Relaxed structures: PbPd2As2

Films of PbPd2As2 with (100) faces were cut to different thicknesses. Each has the bulk's composition, and bare surfaces. Indices refer to the conventional cell of the ordered crystal (P4/nmm). The in-plane lattice was held at the bulk's, and all atoms relaxed.

The (100) surface of PbPd2As2 (P4/nmm), 4.4 Å film, relaxed in PBE (Quantum ESPRESSO):
10
Lattice="4.4177 0 0 0 10.4386 0 0 0 15.1976" pbc="T T F"
Pb 0 2.21 6.319
As 0 9.209 6.328
As 2.209 5.782 6.752
Pd 2.209 10.266 6.761
Pd 0 6.932 7.395
Pd 2.209 3.507 7.803
Pd 0 0.173 8.436
As 0 4.656 8.445
As 2.209 1.23 8.87
Pb 2.209 8.229 8.879

The (100) surface of PbPd2As2 (P4/nmm), 6.6 Å film, relaxed in PBE (Quantum ESPRESSO):
15
Lattice="4.4177 0 0 0 10.4386 0 0 0 17.3952" pbc="T T F"
Pb 0 1.751 6.235
As 0 9.254 6.166
As 2.209 5.561 6.686
Pd 2.209 10.271 6.82
Pd 0 6.826 6.957
Pd 0 0.109 8.698
As 2.209 1.486 8.698
Pd 2.209 3.937 8.698
As 0 5.041 8.698
Pb 2.209 8.005 8.698
Pd 0 6.826 10.439
Pd 2.209 10.271 10.576
As 2.209 5.561 10.709
Pb 0 1.751 11.161
As 0 9.254 11.229

The (100) surface of PbPd2As2 (P4/nmm), 8.8 Å film, relaxed in PBE (Quantum ESPRESSO):
20
Lattice="4.4177 0 0 0 10.4386 0 0 0 19.5929" pbc="T T F"
As 0 9.304 6.325
As 2.209 5.52 6.365
Pd 0 6.761 6.643
Pb 0 2.493 6.752
Pd 2.209 10.433 6.818
Pd 2.209 3.962 8.395
Pb 2.209 7.963 8.382
Pd 0 0.066 8.661
As 0 5.236 8.657
As 2.209 1.454 8.859
As 0 8.984 10.733
As 2.209 5.202 10.936
Pd 2.209 10.372 10.932
Pb 0 2.476 11.211
Pd 0 6.477 11.197
Pd 0 0.005 12.775
Pb 2.209 7.946 12.84
Pd 2.209 3.677 12.95
As 0 4.919 13.228
As 2.209 1.135 13.268
